Computed properties of IrPt2NiAl4 (Pmm2)

The starting structure is that of NiAl (Pm-3m), with 1/2 of the Ni replaced by Pt and 1/4 of the Ni replaced by Ir in one ordered arrangement.

The geometry is from PBEsol (VASP, 450 eV cutoff) under symmetry constraints. Values from the machine-learned potential PET-OMat-S follow a separate relaxation.

Computing times, on virtual CPUs of a shared server
Method | k-points | One run
PBEsol (VASP) | 13×9×5 | not given
r2SCAN (Quantum ESPRESSO) | 13×9×5 | 7.7 min on 16 CPUs
PET-OMat-S | n/a | under 1 s on 1 CPU
One run is the wall time to compute the 8-atom cell from scratch, at fixed geometry with those k-points, plus any analysis of its bands, orbitals and charges, which differs between methods.

The density of states is a broadened average over interpolated bands, and can be 20% or more from the value at the Fermi level itself. The properties listed below are for a state with no moment on Ni.

Property | Method and value
Formation energy (eV/atom) | PBEsol gives −0.859, PET-OMat-S gives −0.848
Density of states within 0.4 eV of E_F (states/eV per atom) | PBEsol gives 0.38

At 0 K, PBEsol finds it unstable, with imaginary vibration at the zone centre (down to 40i cm⁻¹).

The crystal is orthorhombic (Pmm2). Its primitive cell in extended XYZ format, in Å:
8
Lattice="2.961 0 0 0 4.2702 0 0 0 8.5475" pbc="T T T"
Al 1.481 2.135 8.521
Al 1.481 0 6.292
Al 1.481 2.135 4.293
Al 1.481 0 2.271
Ni 0 0 4.32
Ir 0 2.135 6.394
Pt 0 0 8.505
Pt 0 2.135 2.142